Relaxed structures: AlBP2

In AlBP2, every Al atom was replaced by Ga or In. Each began in the structure of AlBP2, and the atoms and the lattice relaxed within its symmetry.

GaBP2 (P-4m2), held on the lattice of AlBP2, relaxed in PBE (Quantum ESPRESSO):
{"group": "P-4m2", "cell": {"a": 3.499, "c": 5.238}, "sites": [["B", "1a", 0, 0, 0], ["Ga", "1c", 0.5, 0.5, 0.5], ["P", "2g", 0, 0.5, 0.2085]]}
